Computed properties of In3Ga3N2As4 (P3m1)

In3Ga3N2As4 was built from In3Ga3P2As4 (P3m1; itself made from InAs by substitution) by replacing P by N.

Method
r2SCAN: meta-GGA DFT (VASP), gave the structure
PBE0: hybrid DFT (VASP), at the r2SCAN geometry
PBEsol: plane-wave DFT (VASP), relaxed for itself

Computing times, on virtual CPUs of a shared Intel Xeon server
Method | k-points | One run
r2SCAN (VASP) | 7×7×1 | 5.2 min on 2 CPUs
PBEsol (VASP) | 7×7×1 | 3.5 min on 1 CPU
SCAN (VASP) | 7×7×1 | 8.1 min on 4 CPUs
PBE0 (VASP) | 4×4×1 | 5.5 min on 8 CPUs
One run is the wall time to compute the 12-atom cell from scratch, at fixed geometry with those k-points, plus any analysis of its bands, orbitals and charges, which differs between methods.

PBE0 is a global hybrid on PBE. PBE0 typically makes a semiconductor's gap 0.5 eV too wide.

Structure
data_In3Ga3N2As4
_symmetry_space_group_name_H-M 'P3m1'
_symmetry_Int_Tables_number 156
_cell_length_a 3.899
_cell_length_b 3.899
_cell_length_c 19.194
_cell_angle_alpha 90
_cell_angle_beta 90
_cell_angle_gamma 120
loop_
_atom_site_label
_atom_site_fract_x
_atom_site_fract_y
_atom_site_fract_z
N1 0.3333 0.6667 0.943
N2 0 0 0.8024
Ga1 0.3333 0.6667 0.1551
Ga2 0 0 0.3287
Ga3 0 0 0.7005
As1 0.3333 0.6667 0.2837
As2 0 0 0.1102
As3 0.3333 0.6667 0.6528
As4 0 0 0.456
In1 0 0 0.9713
In2 0.3333 0.6667 0.5165
In3 0.3333 0.6667 0.8307

Properties
Method | Band gap (eV) | Formation energy (eV/atom) | Volume per atom (Å³) | Bulk modulus (GPa)
r2SCAN | 0.00 | −0.221 | 21.06 | 80
PBE0 | 0.77 | n/a | n/a | n/a
PBEsol | 0.00 | −0.091 | 20.92 | 78

It has no band gap in r2SCAN. Local-orbital BLYP in the program SIESTA disagrees on the volume per atom, giving 23.54 Å³. The hybrid HSE06 in the program VASP has no result, as it failed a test of convergence.

Stability
At 0 K, PBEsol finds no imaginary vibration at the zone centre.